Relaxed structures: HfGeO4

Biaxial strain was applied to HfGeO4 in the (001) plane. Positive strain is tensile. The atoms and the rest of the lattice relaxed, so that the only stress is the imposed one.

HfGeO4 (Pmn21), -1.6% biaxial strain in the (001) plane, relaxed in PBEsol (VASP):
{"group": "Pmn2_1", "cell": {"a": 3.772, "b": 6.05, "c": 9.237}, "sites": [["Ge", "2a", 0, 0.2473, 0.8627], ["Hf", "2a", 0, 0.7476, 0.6408], ["O", "2a", 0, 0.0024, 0.763], ["O", "2a", 0, 0.2502, 0.065], ["O", "2a", 0, 0.4873, 0.7579], ["O", "2a", 0, 0.7511, 0.4106]]}

HfGeO4 (Pmn21), -0.8% biaxial strain in the (001) plane, relaxed in PBEsol (VASP):
{"group": "Pmn2_1", "cell": {"a": 3.803, "b": 6.099, "c": 9.128}, "sites": [["Ge", "2a", 0, 0.2472, 0.8621], ["Hf", "2a", 0, 0.7475, 0.6411], ["O", "2a", 0, 0.0027, 0.763], ["O", "2a", 0, 0.2506, 0.0662], ["O", "2a", 0, 0.4871, 0.758], ["O", "2a", 0, 0.7514, 0.4096]]}

HfGeO4 (Pmn21), +0.8% biaxial strain in the (001) plane, relaxed in PBEsol (VASP):
{"group": "Pmn2_1", "cell": {"a": 3.864, "b": 6.198, "c": 8.907}, "sites": [["Ge", "2a", 0, 0.2479, 0.8609], ["Hf", "2a", 0, 0.7481, 0.6417], ["O", "2a", 0, 0.0046, 0.7624], ["O", "2a", 0, 0.2507, 0.0689], ["O", "2a", 0, 0.488, 0.7587], ["O", "2a", 0, 0.7513, 0.4074]]}

HfGeO4 (Pmn21), +1.6% biaxial strain in the (001) plane, relaxed in PBEsol (VASP):
{"group": "Pmn2_1", "cell": {"a": 3.895, "b": 6.247, "c": 8.797}, "sites": [["Ge", "2a", 0, 0.2487, 0.8603], ["Hf", "2a", 0, 0.7488, 0.6422], ["O", "2a", 0, 0.0065, 0.7616], ["O", "2a", 0, 0.2506, 0.0703], ["O", "2a", 0, 0.4891, 0.7593], ["O", "2a", 0, 0.7508, 0.4062]]}

HfGeO4 (Pmn21), +1.6% biaxial strain in the (001) plane, other dimensions held, relaxed in PBEsol (VASP):
{"group": "Pmn2_1", "cell": {"a": 3.895, "b": 6.247, "c": 9.017}, "sites": [["Ge", "2a", 0, 0.2497, 0.8609], ["Hf", "2a", 0, 0.7498, 0.6419], ["O", "2a", 0, 0.0085, 0.76], ["O", "2a", 0, 0.25, 0.0681], ["O", "2a", 0, 0.4906, 0.7595], ["O", "2a", 0, 0.7501, 0.4096]]}
